Relaxed structures: KGdPdO3

One point defect at a time was put into KGdPdO3: O vacancy (next to 1 Pd); Gd vacancy; Pd interstitial. The perfect cell has 36 atoms. Its lattice was held, and the atoms relaxed.

A neutral O vacancy (next to 1 Pd) in KGdPdO3 (C2/m), 36-atom cell, spin-polarized, relaxed in PBEsol:
35
Lattice="1.8235 -3.8794 -7.0894 -4.6436 1.9397 -7.0791 6.4671 5.8191 -0.0103" pbc="T T T"
O 1.227 2.022 -12.554
Pd 3.2 1.941 -12.156
O 3.559 3.882 -12.181
O -1.282 0.133 -11.567
Gd 0.898 0.198 -11.058
Gd 4.58 3.866 -10.143
O 0.341 -1.952 -9.856
O 0.305 1.94 -9.654
O 2.363 3.878 -9.39
O 2.314 0.01 -9.251
Pd 2.277 1.963 -9.024
Pd 2.301 5.795 -9.034
O -2.201 -0.05 -8.69
O 4.253 1.969 -8.7
K 0.088 -0.149 -7.578
K 0.089 4.015 -7.611
K 6.578 1.918 -7.523
K -2.776 1.931 -6.705
K 3.49 0.069 -6.611
K 3.498 3.795 -6.582
O 5.871 3.804 -5.472
Pd 0.913 1.944 -5.283
Pd 1.376 -1.937 -5.065
O 1.207 0.024 -4.897
O 1.209 3.862 -4.892
O 3.365 5.692 -4.481
O 3.452 1.952 -4.254
Gd 5.602 1.943 -4.115
Gd -0.917 -0.189 -3.949
Gd 2.697 0.107 -3.081
Gd 2.676 3.795 -3.058
O 4.958 3.898 -2.565
O 0.55 -0.012 -2.15
Pd 0.427 1.938 -1.999
O 2.374 1.955 -1.536

A neutral Gd vacancy in KGdPdO3 (C2/m), 36-atom cell, spin-polarized, relaxed in PBEsol:
35
Lattice="1.8235 -3.8794 -7.0894 -4.6436 1.9397 -7.0791 6.4671 5.8191 -0.0103" pbc="T T T"
O 1.263 1.935 -12.497
O 3.031 3.875 -12.272
Pd 3.238 1.946 -12.132
O -1.292 0.206 -11.652
Gd 0.833 -0.049 -11.138
Gd -1.883 1.911 -10.053
O 0.493 -1.941 -9.75
O 0.348 1.933 -9.717
O 2.261 0.003 -9.297
O 2.141 3.882 -9.155
Pd 2.327 1.944 -9.104
Pd 2.324 5.821 -9.1
O 4.18 1.686 -8.561
O -2.299 0.278 -8.502
K 0.046 -0.078 -7.585
K 6.511 2.031 -7.642
K 0.084 3.896 -7.477
K 3.682 3.886 -6.853
K 3.572 -0.003 -6.606
K -2.935 1.961 -6.501
O -0.554 1.936 -5.476
O 5.914 3.879 -5.448
Pd 1.415 -1.957 -5.028
Pd 1.403 1.937 -5.043
O 1.268 -0.01 -4.856
O 1.246 3.88 -4.863
O 3.351 5.588 -4.625
O 3.347 1.936 -4.45
Gd -0.989 0.038 -4.086
Gd 5.597 1.943 -4.092
Gd 2.765 3.9 -3.017
O 4.989 3.882 -2.661
O 0.42 -0.004 -2.229
Pd 0.532 1.937 -2.039
O 2.48 1.943 -1.622

A neutral Pd interstitial in KGdPdO3 (C2/m), 36-atom cell, spin-polarized, relaxed in PBEsol:
37
Lattice="1.8235 -3.8794 -7.0894 -4.6436 1.9397 -7.0791 6.4671 5.8191 -0.0103" pbc="T T T"
O 1.263 1.854 -12.603
O 2.967 3.876 -12.398
Pd 3.216 1.929 -12.109
O -1.326 -0.057 -11.624
Gd 0.884 -0.034 -11.152
Gd 4.514 3.908 -10.218
Gd -1.98 1.906 -10.137
O 0.277 -1.808 -9.757
O 0.288 1.838 -9.848
O 2.292 3.875 -9.547
Pd 2.26 1.937 -9.209
Pd 2.273 5.801 -9.122
O 2.437 0.019 -8.801
O -2.21 -0.01 -8.737
O 4.197 2.085 -8.73
K 6.466 2.642 -7.608
K 0.004 3.119 -7.619
K 0.091 -0.013 -7.522
K -3.031 1.895 -6.692
K 3.423 3.942 -6.626
K 3.51 -0.027 -6.531
O -0.606 1.93 -5.44
O 5.811 3.959 -5.43
Pd 1.346 -1.948 -5.067
Pd 1.388 1.982 -5.028
O 1.33 0.015 -4.93
O 1.329 3.888 -4.571
O 3.333 1.954 -4.476
O 3.347 5.883 -4.444
Gd 5.535 1.931 -4.229
Gd -0.911 0.043 -4.103
Gd 2.73 3.892 -2.76
O 4.962 3.86 -2.527
O 0.424 0.011 -2.263
Pd 0.436 1.971 -2.067
O 2.382 1.824 -1.643
Pd 4.623 3.839 -0.423
